Relaxed structures: Al2NP

In Al2NP, every Al atom was replaced by B, Ga or In. Each began in the structure of Al2NP, and the atoms and the lattice relaxed within its symmetry.

Al2NP (P-6m2), unstable to distortion according to a learned potential, relaxed in rVV10:
{"group": "P-6m2", "cell": {"a": 3.624, "c": 7.466}, "sites": [["Al", "1a", 0, 0, 0], ["Al", "1b", 0, 0, 0.5], ["N", "1e", "2/3", "1/3", 0], ["P", "1d", "1/3", "2/3", 0.5]]}

B2NP (P-6m2), unstable to distortion according to a learned potential, relaxed in rVV10:
{"group": "P-6m2", "cell": {"a": 2.929, "c": 6.895}, "sites": [["B", "1a", 0, 0, 0], ["B", "1b", 0, 0, 0.5], ["N", "1e", "2/3", "1/3", 0], ["P", "1d", "1/3", "2/3", 0.5]]}

Ga2NP (P-6m2), unstable to distortion according to a learned potential, relaxed in rVV10:
{"group": "P-6m2", "cell": {"a": 3.658, "c": 7.191}, "sites": [["Ga", "1a", 0, 0, 0], ["Ga", "1b", 0, 0, 0.5], ["N", "1e", "2/3", "1/3", 0], ["P", "1d", "1/3", "2/3", 0.5]]}

In2NP (P-6m2), unstable to distortion according to a learned potential, relaxed in rVV10:
{"group": "P-6m2", "cell": {"a": 4.023, "c": 7.264}, "sites": [["In", "1a", 0, 0, 0], ["In", "1b", 0, 0, 0.5], ["N", "1e", "2/3", "1/3", 0], ["P", "1d", "1/3", "2/3", 0.5]]}

Ga2NP (P-6m2), held on the lattice of Al2NP, relaxed in rVV10:
{"group": "P-6m2", "cell": {"a": 3.623, "c": 7.467}, "sites": [["Ga", "1a", 0, 0, 0], ["Ga", "1b", 0, 0, 0.5], ["N", "1e", "2/3", "1/3", 0], ["P", "1d", "1/3", "2/3", 0.5]]}
